Relaxed structures: VO

Films of VO with (001) faces were cut to different thicknesses. Each has the bulk's composition, and bare surfaces. The in-plane lattice was held at the bulk's, and all atoms relaxed.

VO (P4/nmm), relaxed in PBEsol (our DFT code):
{"group": "P4/nmm", "origin": 2, "cell": {"a": 2.79, "c": 4.47}, "sites": [["O", "2c", 0.25, 0.25, 0.181], ["V", "2c", 0.25, 0.25, 0.7073]]}

VO (P4/nmm), relaxed in mBEEF (VASP):
{"group": "P4/nmm", "origin": 2, "cell": {"a": 2.851, "c": 4.341}, "sites": [["O", "2c", 0.25, 0.25, 0.1922], ["V", "2c", 0.25, 0.25, 0.6989]]}

The (001) surface of VO (P4/nmm), 4.5 Å film, spin-polarized, relaxed in PBEsol (our DFT code):
4
Lattice="2.7898 0 0 0 2.7898 0 0 0 15.6189" pbc="T T F"
V 0 1.395 6.584
O 1.395 0 6.887
O 0 1.395 8.732
V 1.395 0 9.035

The (001) surface of VO (P4/nmm), 4.5 Å film, spin-polarized, relaxed in r2SCAN (our DFT code):
4
Lattice="2.8381 0 0 0 2.8381 0 0 0 15.6189" pbc="T T F"
V 0 1.419 6.599
O 1.419 0 6.874
O 0 1.419 8.745
V 1.419 0 9.019

The (001) surface of VO (P4/nmm), 4.5 Å film, spin-polarized, relaxed in mBEEF (VASP) (doubtful):
4
Lattice="2.8439 0 0 0 2.8439 0 0 0 15.6189" pbc="T T F"
V 0 1.422 6.564
O 1.422 0 6.867
O 0 1.422 8.752
V 1.422 0 9.055

The (001) surface of VO (P4/nmm), 8.9 Å film, spin-polarized, relaxed in PBEsol (our DFT code):
8
Lattice="2.7898 0 0 0 2.7898 0 0 0 20.0897" pbc="T T F"
O 1.395 0 6.38
V 0 1.395 6.749
V 1.395 0 8.704
O 0 1.395 9.297
O 1.395 0 10.793
V 0 1.395 11.386
V 1.395 0 13.34
O 0 1.395 13.709

The (001) surface of VO (P4/nmm), 8.9 Å film, spin-polarized, relaxed in r2SCAN (our DFT code) (doubtful):
8
Lattice="2.8381 0 0 0 2.8381 0 0 0 20.0897" pbc="T T F"
V 0 1.419 6.153
O 1.419 0 6.703
V 1.419 0 8.824
O 0 1.419 9.095
O 1.419 0 10.994
V 0 1.419 11.265
O 0 1.419 13.386
V 1.419 0 13.937

The (001) surface of VO (P4/nmm), 8.9 Å film, spin-polarized, relaxed in mBEEF (VASP) (doubtful):
8
Lattice="2.8439 0 0 0 2.8439 0 0 0 20.0897" pbc="T T F"
O 1.422 0 6.464
V 0 1.422 6.807
V 1.422 0 8.707
O 0 1.422 9.192
O 1.422 0 10.898
V 0 1.422 11.383
V 1.422 0 13.283
O 0 1.422 13.625

The (001) surface of VO (P4/nmm), 13.4 Å film, spin-polarized, relaxed in PBEsol (our DFT code):
12
Lattice="2.7898 0 0 0 2.7898 0 0 0 24.5604" pbc="T T F"
O 1.395 0 5.99
V 0 1.395 6.224
V 1.395 0 8.048
O 0 1.395 9.087
V 0 1.395 10.981
O 1.395 0 11.371
O 0 1.395 13.189
V 1.395 0 13.579
O 1.395 0 15.474
V 0 1.395 16.513
V 1.395 0 18.336
O 0 1.395 18.57

The (001) surface of VO (P4/nmm), 13.4 Å film, spin-polarized, relaxed in r2SCAN (our DFT code) (doubtful):
12
Lattice="2.8381 0 0 0 2.8381 0 0 0 24.5604" pbc="T T F"
O 1.419 0 6.091
V 0 1.419 6.271
V 1.419 0 8.252
O 0 1.419 8.983
V 0 1.419 11.051
O 1.419 0 11.329
O 0 1.419 13.232
V 1.419 0 13.509
O 1.419 0 15.577
V 0 1.419 16.308
V 1.419 0 18.29
O 0 1.419 18.47

The (001) surface of VO (P4/nmm), 17.9 Å film, relaxed in PBEsol (our DFT code):
16
Lattice="2.7898 0 0 0 2.7898 0 0 0 29.0312" pbc="T T F"
O 1.395 0 6.226
V 0 1.395 6.463
V 1.395 0 8.274
O 0 1.395 9.28
O 1.395 0 11.128
V 0 1.395 11.241
V 1.395 0 13.137
O 0 1.395 13.706
O 1.395 0 15.325
V 0 1.395 15.894
V 1.395 0 17.79
O 0 1.395 17.903
O 1.395 0 19.751
V 0 1.395 20.757
V 1.395 0 22.568
O 0 1.395 22.806

The (001) surface of VO (P4/nmm), 17.9 Å film, relaxed in r2SCAN (our DFT code):
16
Lattice="2.8381 0 0 0 2.8381 0 0 0 29.0312" pbc="T T F"
O 1.419 0 6.277
V 0 1.419 6.545
V 1.419 0 8.343
O 0 1.419 9.347
O 1.419 0 11.143
V 0 1.419 11.296
V 1.419 0 13.165
O 0 1.419 13.677
O 1.419 0 15.354
V 0 1.419 15.866
V 1.419 0 17.735
O 0 1.419 17.888
O 1.419 0 19.684
V 0 1.419 20.689
V 1.419 0 22.487
O 0 1.419 22.754
